Relaxed structures: I

Biaxial strain was applied to pure I in the (001) plane. Positive strain is tensile. The atoms and the rest of the lattice relaxed, so that the only stress is the imposed one.

I (P2/c), relaxed in LDA (GPAW):
{"group": "P2/c", "cell": {"a": 4.32, "b": 4.41, "c": 8.781, "beta": 114.37}, "sites": [["I", "2a", 0, 0, 0], ["I", "2f", 0.5, 0.395, 0.75]]}

I (P2/c), -2% biaxial strain in the (001) plane, relaxed in rVV10 (our DFT code):
{"group": "P2/c", "cell": {"a": 4.353, "b": 4.621, "c": 9.114, "beta": 114.47}, "sites": [["I", "2a", 0, 0, 0], ["I", "2f", 0.5, 0.388, 0.75]]}

I (P2/c), -2% biaxial strain in the (001) plane, relaxed in LDA (GPAW):
{"group": "P2/c", "cell": {"a": 4.233, "b": 4.323, "c": 8.988, "beta": 113.84}, "sites": [["I", "2a", 0, 0, 0], ["I", "2f", 0.5, 0.3956, 0.75]]}

I (P2/c), -1% biaxial strain in the (001) plane, relaxed in rVV10 (our DFT code):
{"group": "P2/c", "cell": {"a": 4.397, "b": 4.668, "c": 9.01, "beta": 114.79}, "sites": [["I", "2a", 0, 0, 0], ["I", "2f", 0.5, 0.3878, 0.75]]}

I (P2/c), -1% biaxial strain in the (001) plane, relaxed in LDA (GPAW):
{"group": "P2/c", "cell": {"a": 4.277, "b": 4.367, "c": 8.875, "beta": 114.07}, "sites": [["I", "2a", 0, 0, 0], ["I", "2f", 0.5, 0.3955, 0.75]]}

I (P2/c), +1% biaxial strain in the (001) plane, relaxed in rVV10 (our DFT code):
{"group": "P2/c", "cell": {"a": 4.485, "b": 4.762, "c": 8.842, "beta": 115.6}, "sites": [["I", "2a", 0, 0, 0], ["I", "2f", 0.5, 0.3867, 0.75]]}

I (P2/c), +1% biaxial strain in the (001) plane, relaxed in LDA (GPAW):
{"group": "P2/c", "cell": {"a": 4.363, "b": 4.455, "c": 8.699, "beta": 114.74}, "sites": [["I", "2a", 0, 0, 0], ["I", "2f", 0.5, 0.3942, 0.75]]}

I (P2/c), +2% biaxial strain in the (001) plane, relaxed in rVV10 (our DFT code):
{"group": "P2/c", "cell": {"a": 4.53, "b": 4.809, "c": 8.774, "beta": 116.07}, "sites": [["I", "2a", 0, 0, 0], ["I", "2f", 0.5, 0.3859, 0.75]]}

I (P2/c), +2% biaxial strain in the (001) plane, relaxed in LDA (GPAW):
{"group": "P2/c", "cell": {"a": 4.406, "b": 4.499, "c": 8.631, "beta": 115.15}, "sites": [["I", "2a", 0, 0, 0], ["I", "2f", 0.5, 0.3932, 0.75]]}

I (P2/c), +2% biaxial strain in the (001) plane, other dimensions held, relaxed in rVV10 (our DFT code):
{"group": "P2/c", "cell": {"a": 4.53, "b": 4.809, "c": 8.953, "beta": 115.62}, "sites": [["I", "2a", 0, 0, 0], ["I", "2f", 0.5, 0.3775, 0.75]]}

I (P2/c), +2% biaxial strain in the (001) plane, other dimensions held, relaxed in LDA (GPAW):
{"group": "P2/c", "cell": {"a": 4.406, "b": 4.499, "c": 8.809, "beta": 114.8}, "sites": [["I", "2a", 0, 0, 0], ["I", "2f", 0.5, 0.384, 0.75]]}
